Relaxed structures: CaY6Li

In CaY6Li, every Ca atom was replaced by Al, Sc or In. Each began in the structure of CaY6Li, and the atoms and the lattice relaxed within its symmetry.

InY6Li (P-6m2), held on the lattice of CaY6Li, relaxed in PBE:
{"group": "P-6m2", "cell": {"a": 7.216, "c": 5.73}, "sites": [["In", "1e", "2/3", "1/3", 0], ["Li", "1d", "1/3", "2/3", 0.5], ["Y", "3j", 0.169, 0.338, 0], ["Y", "3k", 0.3402, 0.1701, 0.5]]}
